Relaxed structures: TiPd2

In TiPd2, one Pd atom in 18 was replaced by Er or Lu. All runs used one cell of 27 atoms, in which the atoms and the lattice relaxed.

TiPd2 (I4/mmm), relaxed in HSE06:
{"group": "I4/mmm", "cell": {"a": 3.232, "c": 8.712}, "sites": [["Pd", "4e", 0, 0, 0.3439], ["Ti", "2a", 0, 0, 0]]}

TiPd2 (I4/mmm), relaxed in HISS:
{"group": "I4/mmm", "cell": {"a": 3.217, "c": 8.752}, "sites": [["Pd", "4e", 0, 0, 0.3444], ["Ti", "2a", 0, 0, 0]]}

Lu substituting for Pd in TiPd2 (I4/mmm), 1 in 18, relaxed in r2SCAN:
{"group": "I4mm", "cell": {"a": 9.757, "c": 8.864}, "sites": [["Lu", "2a", 0, 0, 0.984], ["Pd", "2a", 0, 0, 0.3222], ["Pd", "8c", 0.1619, 0.1619, 0.8107], ["Pd", "8c", 0.1734, 0.1734, 0.501], ["Pd", "8d", 0, 0.3137, 0.0208], ["Pd", "8d", 0, 0.3492, 0.3337], ["Ti", "2a", 0, 0, 0.6259], ["Ti", "8c", 0.1721, 0.1721, 0.1929], ["Ti", "8d", 0, 0.3362, 0.6579]]}

Lu substituting for Pd in TiPd2 (I4/mmm), 1 in 18, relaxed in PBEsol:
{"group": "I4mm", "cell": {"a": 9.694, "c": 8.789}, "sites": [["Lu", "2a", 0, 0, 0.9873], ["Pd", "2a", 0, 0, 0.3255], ["Pd", "8c", 0.1609, 0.1609, 0.8102], ["Pd", "8c", 0.1747, 0.1747, 0.5005], ["Pd", "8d", 0, 0.3138, 0.0201], ["Pd", "8d", 0, 0.3493, 0.3339], ["Ti", "2a", 0, 0, 0.6267], ["Ti", "8c", 0.1722, 0.1722, 0.1933], ["Ti", "8d", 0, 0.3364, 0.6572]]}

Lu substituting for Pd in TiPd2 (I4/mmm), 1 in 18, relaxed in r2SCAN+SOC:
{"group": "I4mm", "cell": {"a": 9.757, "c": 8.86}, "sites": [["Lu", "2a", 0, 0, 0.9843], ["Pd", "2a", 0, 0, 0.3221], ["Pd", "8c", 0.1618, 0.1618, 0.8108], ["Pd", "8c", 0.1734, 0.1734, 0.5009], ["Pd", "8d", 0, 0.3137, 0.0207], ["Pd", "8d", 0, 0.3492, 0.3337], ["Ti", "2a", 0, 0, 0.6261], ["Ti", "8c", 0.1721, 0.1721, 0.1928], ["Ti", "8d", 0, 0.3362, 0.658]]}

Lu substituting for Pd in TiPd2 (I4/mmm), 1 in 18, relaxed in HSE06:
{"group": "I4mm", "cell": {"a": 9.72, "c": 8.908}, "sites": [["Lu", "2a", 0, 0, 0.9839], ["Pd", "2a", 0, 0, 0.3224], ["Pd", "8c", 0.1619, 0.1619, 0.8097], ["Pd", "8c", 0.1735, 0.1735, 0.5017], ["Pd", "8d", 0, 0.3137, 0.0217], ["Pd", "8d", 0, 0.349, 0.3324], ["Ti", "2a", 0, 0, 0.624], ["Ti", "8c", 0.1724, 0.1724, 0.1952], ["Ti", "8d", 0, 0.3364, 0.6568]]}

Lu substituting for Pd in TiPd2 (I4/mmm), 1 in 18, relaxed in HISS:
{"group": "I4mm", "cell": {"a": 9.684, "c": 8.923}, "sites": [["Lu", "2a", 0, 0, 0.9828], ["Pd", "2a", 0, 0, 0.3211], ["Pd", "8c", 0.1622, 0.1622, 0.8101], ["Pd", "8c", 0.173, 0.173, 0.5023], ["Pd", "8d", 0, 0.314, 0.0218], ["Pd", "8d", 0, 0.3487, 0.3319], ["Ti", "2a", 0, 0, 0.6236], ["Ti", "8c", 0.1722, 0.1722, 0.1952], ["Ti", "8d", 0, 0.3363, 0.6569]]}
